Computed properties of Hg2Zn2STe3 (Pmmm)

Hg2Zn2STe3 was built from Pb2Sn2STe3 (Pmmm; itself made from PbSnTe2 by substitution) by replacing Pb by Hg, then replacing Sn by Zn.

VASP relaxed the cell in r2SCAN, with PBE PAW potentials (S, Zn, Te, Hg), a 500 eV cutoff, Gaussian smearing of 0.1 eV. That geometry also served for the hybrid HSE06 (VASP). A copy was also relaxed with PBEsol (GPAW) and the machine-learned potential MACE-MPA-0.

Computing times, on virtual CPUs of a shared Intel Xeon server
Method | k-points | One run
r2SCAN (VASP) | 10×7×5 | not given
PBEsol (GPAW) | 10×7×5 | 1.9 min on 6 CPUs
HSE06 (VASP) | 8×6×4 | not given
MACE-MPA-0 | n/a | under 1 s on 1 CPU
One run is the wall time to compute the 8-atom cell from scratch, at fixed geometry with those k-points, plus any analysis of its bands, orbitals and charges, which differs between methods. HSE06 (VASP) takes its exact exchange from every second k-point along each axis.

A machine-learned potential finds that this structure, once disturbed, distorts and gains at least 168 meV per atom. The formation energy's elemental references include the S8 molecule. HSE06 tends to make a metal's bands too wide and its moments too large, so a GGA is often nearer to measurement. The density of states is a broadened average over interpolated bands, and can be 20% or more from the value at the Fermi level itself.

{"space_group": "Pmmm (No. 47)", "abc_angstrom": [4.057, 5.794, 8.364], "angles": [90, 90, 90], "sites": [["S", "1g", 0, 0.5, 0.5], ["Zn", "2t", 0.5, 0.5, 0.2934], ["Te", "1e", 0, 0.5, 0], ["Te", "2s", 0.5, 0, 0.2599], ["Hg", "1a", 0, 0, 0], ["Hg", "1c", 0, 0, 0.5]]}

Method | Formation energy (eV/atom) | Volume per atom (Å³) | Bulk modulus (GPa) | Density of states at E_F (states/eV per atom)
r2SCAN | −0.112 | 24.58 | n/a | 0.33
HSE06 | n/a | n/a | n/a | 0.21
PBEsol | −0.099 | 23.61 | n/a | 0.34
MACE-MPA-0 | −0.087 | 25.84 | 44 | n/a

It has no band gap in r2SCAN. It has none in HSE06 either. GAM in the program VASP disagrees on the formation energy, giving 0.162 eV/atom.

At 0 K, MACE-MPA-0 finds it unstable, with imaginary vibration at the zone centre (down to 73i cm⁻¹).